Relaxed structures: Pt2NiGe

In Pt2NiGe, every Ni atom was replaced by Pd or Ir. Each began in the structure of Pt2NiGe, and the atoms and the lattice relaxed within its symmetry.

Pt2NiGe (Fmmm), relaxed in PBEsol (our DFT code):
{"group": "Fmmm", "cell": {"a": 7.311, "b": 7.674, "c": 7.799}, "sites": [["Ge", "8i", 0, 0, 0.2686], ["Ni", "8h", 0, 0.2028, 0.5], ["Pt", "8f", 0.25, 0.25, 0.25], ["Pt", "8g", 0.1984, 0, 0]]}

Pt2NiGe (Fmmm), relaxed in SG4 (VASP):
{"group": "Fmmm", "cell": {"a": 7.292, "b": 7.676, "c": 7.793}, "sites": [["Ge", "8i", 0, 0, 0.2686], ["Ni", "8h", 0, 0.2049, 0.5], ["Pt", "8f", 0.25, 0.25, 0.25], ["Pt", "8g", 0.1998, 0, 0]]}

Pt2NiGe (Fmmm), relaxed in LDA (VASP):
{"group": "Fmmm", "cell": {"a": 7.264, "b": 7.636, "c": 7.756}, "sites": [["Ge", "8i", 0, 0, 0.2698], ["Ni", "8h", 0, 0.2027, 0.5], ["Pt", "8f", 0.25, 0.25, 0.25], ["Pt", "8g", 0.1979, 0, 0]]}

Pt2NiGe (Fmmm), relaxed in HSE06 (our DFT code):
{"group": "Fmmm", "cell": {"a": 7.319, "b": 7.698, "c": 7.802}, "sites": [["Ge", "8i", 0, 0, 0.2686], ["Ni", "8h", 0, 0.2004, 0.5], ["Pt", "8f", 0.25, 0.25, 0.25], ["Pt", "8g", 0.1979, 0, 0]]}

Pt2IrGe (Fmmm), relaxed in SG4 (VASP):
{"group": "Fmmm", "cell": {"a": 7.517, "b": 7.798, "c": 8.002}, "sites": [["Ge", "8i", 0, 0, 0.2484], ["Ir", "8g", 0.1895, 0, 0.5], ["Pt", "8f", 0.25, 0.25, 0.25], ["Pt", "8h", 0, 0.1936, 0]]}

Pt2IrGe (Fmmm), relaxed in LDA (VASP):
{"group": "Fmmm", "cell": {"a": 7.509, "b": 7.771, "c": 7.977}, "sites": [["Ge", "8i", 0, 0, 0.2487], ["Ir", "8g", 0.1883, 0, 0.5], ["Pt", "8f", 0.25, 0.25, 0.25], ["Pt", "8h", 0, 0.1922, 0]]}

Pt2IrGe (Fmmm), relaxed in r2SCAN (our DFT code):
{"group": "Fmmm", "cell": {"a": 7.598, "b": 7.832, "c": 8.027}, "sites": [["Ge", "8i", 0, 0, 0.25], ["Ir", "8g", 0.186, 0, 0.5], ["Pt", "8f", 0.25, 0.25, 0.25], ["Pt", "8h", 0, 0.189, 0]]}

Pt2IrGe (Fmmm), relaxed in HSE06 (our DFT code):
{"group": "Fmmm", "cell": {"a": 7.554, "b": 7.813, "c": 7.999}, "sites": [["Ge", "8i", 0, 0, 0.25], ["Ir", "8g", 0.1865, 0, 0.5], ["Pt", "8f", 0.25, 0.25, 0.25], ["Pt", "8h", 0, 0.1893, 0]]}

Pt2PdGe (Fmmm), held on the lattice of Pt2NiGe, relaxed in PBEsol (our DFT code):
{"group": "Fmmm", "cell": {"a": 7.311, "b": 7.674, "c": 7.799}, "sites": [["Ge", "8i", 0, 0, 0.2556], ["Pd", "8h", 0, 0.1993, 0.5], ["Pt", "8f", 0.25, 0.25, 0.25], ["Pt", "8g", 0.1974, 0, 0]]}

Pt2PdGe (Fmmm), held on the lattice of Pt2NiGe, relaxed in r2SCAN (our DFT code):
{"group": "Fmmm", "cell": {"a": 7.365, "b": 7.685, "c": 7.843}, "sites": [["Ge", "8i", 0, 0, 0.2539], ["Pd", "8h", 0, 0.1956, 0.5], ["Pt", "8f", 0.25, 0.25, 0.25], ["Pt", "8g", 0.1952, 0, 0]]}

Pt2PdGe (Fmmm), held on the lattice of Pt2NiGe, relaxed in HSE06 (our DFT code):
{"group": "Fmmm", "cell": {"a": 7.319, "b": 7.699, "c": 7.801}, "sites": [["Ge", "8i", 0, 0, 0.2554], ["Pd", "8h", 0, 0.1968, 0.5], ["Pt", "8f", 0.25, 0.25, 0.25], ["Pt", "8g", 0.1956, 0, 0]]}
